Relaxed structures: Sn2Ge3SeTe4

Biaxial strain was applied to Sn2Ge3SeTe4 in the (11-20) plane. Positive strain is tensile. Indices refer to the conventional cell of the ordered crystal (R3m). The atoms and the rest of the lattice relaxed, so that the only stress is the imposed one.

Sn2Ge3SeTe4 (R3m), relaxed in r2SCAN+rVV10 (our DFT code):
{"group": "R3m", "cell": {"a": 4.233, "c": 54.474}, "sites": [["Ge", "3a", 0, 0, 0.0031], ["Ge", "3a", 0, 0, 0.4009], ["Ge", "3a", 0, 0, 0.7988], ["Se", "3a", 0, 0, 0.8939], ["Sn", "3a", 0, 0, 0.201], ["Sn", "3a", 0, 0, 0.6004], ["Te", "3a", 0, 0, 0.0941], ["Te", "3a", 0, 0, 0.2984], ["Te", "3a", 0, 0, 0.4921], ["Te", "3a", 0, 0, 0.6963]]}

Sn2Ge3SeTe4 (R3m), relaxed in rev-vdW-DF2 (CP2K):
{"group": "R3m", "cell": {"a": 4.321, "c": 55.184}, "sites": [["Ge", "3a", 0, 0, 0.0026], ["Ge", "3a", 0, 0, 0.4005], ["Ge", "3a", 0, 0, 0.7985], ["Se", "3a", 0, 0, 0.8947], ["Sn", "3a", 0, 0, 0.2011], ["Sn", "3a", 0, 0, 0.6001], ["Te", "3a", 0, 0, 0.0943], ["Te", "3a", 0, 0, 0.2987], ["Te", "3a", 0, 0, 0.4921], ["Te", "3a", 0, 0, 0.6964]]}

Sn2Ge3SeTe4 (R3m), -0.8% biaxial strain in the (11-20) plane, relaxed in r2SCAN+rVV10 (our DFT code):
{"group": "Cm", "cell": {"a": 7.274, "b": 4.25, "c": 18.176, "beta": 97.67}, "sites": [["Ge", "2a", 0.0988, 0.5, 0.7978], ["Ge", "2a", 0.201, 0, 0.604], ["Ge", "2a", 0.4966, 0.5, 0.9914], ["Se", "2a", 0.1065, 0, 0.3175], ["Sn", "2a", 0.2994, 0.5, 0.3974], ["Sn", "2a", 0.3991, 0, 0.1995], ["Te", "2a", 0.008, 0.5, 0.5233], ["Te", "2a", 0.2018, 0.5, 0.1044], ["Te", "2a", 0.3039, 0, 0.9108], ["Te", "2a", 0.4059, 0.5, 0.7171]]}

Sn2Ge3SeTe4 (R3m), -0.8% biaxial strain in the (11-20) plane, relaxed in rVV10 (our DFT code):
{"group": "Cm", "cell": {"a": 7.444, "b": 4.351, "c": 18.608, "beta": 97.66}, "sites": [["Ge", "2a", 0.0983, 0.5, 0.7975], ["Ge", "2a", 0.2001, 0, 0.6026], ["Ge", "2a", 0.4969, 0.5, 0.9923], ["Se", "2a", 0.1063, 0, 0.3165], ["Sn", "2a", 0.2987, 0.5, 0.396], ["Sn", "2a", 0.3995, 0, 0.2003], ["Te", "2a", 0.0077, 0.5, 0.5224], ["Te", "2a", 0.2028, 0.5, 0.1062], ["Te", "2a", 0.3046, 0, 0.9121], ["Te", "2a", 0.406, 0.5, 0.7172]]}

Sn2Ge3SeTe4 (R3m), -0.8% biaxial strain in the (11-20) plane, relaxed in rev-vdW-DF2 (CP2K):
{"group": "Cm", "cell": {"a": 7.424, "b": 4.339, "c": 18.415, "beta": 97.72}, "sites": [["Ge", "2a", 0.099, 0.5, 0.7989], ["Ge", "2a", 0.2013, 0, 0.605], ["Ge", "2a", 0.4969, 0.5, 0.9926], ["Se", "2a", 0.1058, 0, 0.3153], ["Sn", "2a", 0.2992, 0.5, 0.3972], ["Sn", "2a", 0.3994, 0, 0.2003], ["Te", "2a", 0.0081, 0.5, 0.523], ["Te", "2a", 0.2016, 0.5, 0.1036], ["Te", "2a", 0.3039, 0, 0.9104], ["Te", "2a", 0.4058, 0.5, 0.7167]]}

Sn2Ge3SeTe4 (R3m), -1.6% biaxial strain in the (11-20) plane, relaxed in r2SCAN+rVV10 (our DFT code):
{"group": "Cm", "cell": {"a": 7.215, "b": 4.266, "c": 18.029, "beta": 97.67}, "sites": [["Ge", "2a", 0.0985, 0.5, 0.7983], ["Ge", "2a", 0.2008, 0, 0.6044], ["Ge", "2a", 0.4964, 0.5, 0.9919], ["Se", "2a", 0.1068, 0, 0.3168], ["Sn", "2a", 0.2997, 0.5, 0.3978], ["Sn", "2a", 0.3987, 0, 0.2002], ["Te", "2a", 0.0081, 0.5, 0.5227], ["Te", "2a", 0.202, 0.5, 0.104], ["Te", "2a", 0.3041, 0, 0.9103], ["Te", "2a", 0.4059, 0.5, 0.7166]]}

Sn2Ge3SeTe4 (R3m), -1.6% biaxial strain in the (11-20) plane, relaxed in rVV10 (our DFT code):
{"group": "Cm", "cell": {"a": 7.384, "b": 4.371, "c": 18.458, "beta": 97.66}, "sites": [["Ge", "2a", 0.0978, 0.5, 0.7979], ["Ge", "2a", 0.1996, 0, 0.603], ["Ge", "2a", 0.4965, 0.5, 0.9927], ["Se", "2a", 0.1068, 0, 0.316], ["Sn", "2a", 0.2989, 0.5, 0.3964], ["Sn", "2a", 0.3991, 0, 0.2008], ["Te", "2a", 0.0079, 0.5, 0.522], ["Te", "2a", 0.2033, 0.5, 0.1057], ["Te", "2a", 0.305, 0, 0.9116], ["Te", "2a", 0.4062, 0.5, 0.7168]]}

Sn2Ge3SeTe4 (R3m), -1.6% biaxial strain in the (11-20) plane, relaxed in rev-vdW-DF2 (CP2K):
{"group": "Cm", "cell": {"a": 7.364, "b": 4.357, "c": 18.267, "beta": 97.72}, "sites": [["Ge", "2a", 0.0987, 0.5, 0.7994], ["Ge", "2a", 0.2011, 0, 0.6055], ["Ge", "2a", 0.4966, 0.5, 0.9932], ["Se", "2a", 0.1061, 0, 0.3147], ["Sn", "2a", 0.2994, 0.5, 0.3976], ["Sn", "2a", 0.3988, 0, 0.2009], ["Te", "2a", 0.0083, 0.5, 0.5225], ["Te", "2a", 0.2018, 0.5, 0.1031], ["Te", "2a", 0.3041, 0, 0.91], ["Te", "2a", 0.406, 0.5, 0.7162]]}

Sn2Ge3SeTe4 (R3m), -2.4% biaxial strain in the (11-20) plane, relaxed in r2SCAN+rVV10 (our DFT code):
{"group": "Cm", "cell": {"a": 7.156, "b": 4.283, "c": 17.882, "beta": 97.67}, "sites": [["Ge", "2a", 0.0983, 0.5, 0.7988], ["Ge", "2a", 0.2007, 0, 0.6048], ["Ge", "2a", 0.4963, 0.5, 0.9925], ["Se", "2a", 0.107, 0, 0.3161], ["Sn", "2a", 0.2999, 0.5, 0.3981], ["Sn", "2a", 0.3982, 0, 0.2008], ["Te", "2a", 0.0081, 0.5, 0.5222], ["Te", "2a", 0.2021, 0.5, 0.1036], ["Te", "2a", 0.3042, 0, 0.9099], ["Te", "2a", 0.406, 0.5, 0.7161]]}

Sn2Ge3SeTe4 (R3m), -2.4% biaxial strain in the (11-20) plane, relaxed in rVV10 (our DFT code):
{"group": "Cm", "cell": {"a": 7.324, "b": 4.39, "c": 18.308, "beta": 97.66}, "sites": [["Ge", "2a", 0.0973, 0.5, 0.7984], ["Ge", "2a", 0.1992, 0, 0.6035], ["Ge", "2a", 0.4962, 0.5, 0.9931], ["Se", "2a", 0.1072, 0, 0.3155], ["Sn", "2a", 0.2989, 0.5, 0.3968], ["Sn", "2a", 0.3986, 0, 0.2014], ["Te", "2a", 0.008, 0.5, 0.5216], ["Te", "2a", 0.2037, 0.5, 0.1052], ["Te", "2a", 0.3054, 0, 0.9112], ["Te", "2a", 0.4064, 0.5, 0.7163]]}

Sn2Ge3SeTe4 (R3m), -2.4% biaxial strain in the (11-20) plane, relaxed in rev-vdW-DF2 (CP2K):
{"group": "Cm", "cell": {"a": 7.304, "b": 4.376, "c": 18.118, "beta": 97.72}, "sites": [["Ge", "2a", 0.0984, 0.5, 0.7999], ["Ge", "2a", 0.2009, 0, 0.6059], ["Ge", "2a", 0.4964, 0.5, 0.9937], ["Se", "2a", 0.1064, 0, 0.3141], ["Sn", "2a", 0.2995, 0.5, 0.398], ["Sn", "2a", 0.3984, 0, 0.2016], ["Te", "2a", 0.0086, 0.5, 0.5219], ["Te", "2a", 0.202, 0.5, 0.1027], ["Te", "2a", 0.3043, 0, 0.9095], ["Te", "2a", 0.4062, 0.5, 0.7157]]}

Sn2Ge3SeTe4 (R3m), -2.4% biaxial strain in the (11-20) plane, other dimensions held, relaxed in r2SCAN+rVV10 (our DFT code):
{"group": "Cm", "cell": {"a": 7.156, "b": 4.233, "c": 17.882, "beta": 97.67}, "sites": [["Ge", "2a", 0.099, 0.5, 0.7991], ["Ge", "2a", 0.2012, 0, 0.6052], ["Ge", "2a", 0.4968, 0.5, 0.9927], ["Se", "2a", 0.1063, 0, 0.3158], ["Sn", "2a", 0.2999, 0.5, 0.3984], ["Sn", "2a", 0.3989, 0, 0.2009], ["Te", "2a", 0.0078, 0.5, 0.5221], ["Te", "2a", 0.2015, 0.5, 0.1031], ["Te", "2a", 0.3038, 0, 0.9096], ["Te", "2a", 0.4057, 0.5, 0.716]]}

Sn2Ge3SeTe4 (R3m), -2.4% biaxial strain in the (11-20) plane, other dimensions held, relaxed in rVV10 (our DFT code):
{"group": "Cm", "cell": {"a": 7.324, "b": 4.332, "c": 18.308, "beta": 97.66}, "sites": [["Ge", "2a", 0.0981, 0.5, 0.7987], ["Ge", "2a", 0.2, 0, 0.6039], ["Ge", "2a", 0.4968, 0.5, 0.9933], ["Se", "2a", 0.1064, 0, 0.3152], ["Sn", "2a", 0.299, 0.5, 0.3972], ["Sn", "2a", 0.3994, 0, 0.2015], ["Te", "2a", 0.0077, 0.5, 0.5215], ["Te", "2a", 0.2029, 0.5, 0.1047], ["Te", "2a", 0.3047, 0, 0.9108], ["Te", "2a", 0.406, 0.5, 0.7161]]}

Sn2Ge3SeTe4 (R3m), -2.4% biaxial strain in the (11-20) plane, other dimensions held, relaxed in rev-vdW-DF2 (CP2K):
{"group": "Cm", "cell": {"a": 7.304, "b": 4.321, "c": 18.118, "beta": 97.72}, "sites": [["Ge", "2a", 0.099, 0.5, 0.8002], ["Ge", "2a", 0.2014, 0, 0.6063], ["Ge", "2a", 0.4969, 0.5, 0.9939], ["Se", "2a", 0.1057, 0, 0.3137], ["Sn", "2a", 0.2996, 0.5, 0.3984], ["Sn", "2a", 0.3992, 0, 0.2018], ["Te", "2a", 0.0081, 0.5, 0.5218], ["Te", "2a", 0.2015, 0.5, 0.1023], ["Te", "2a", 0.3038, 0, 0.9092], ["Te", "2a", 0.4058, 0.5, 0.7155]]}
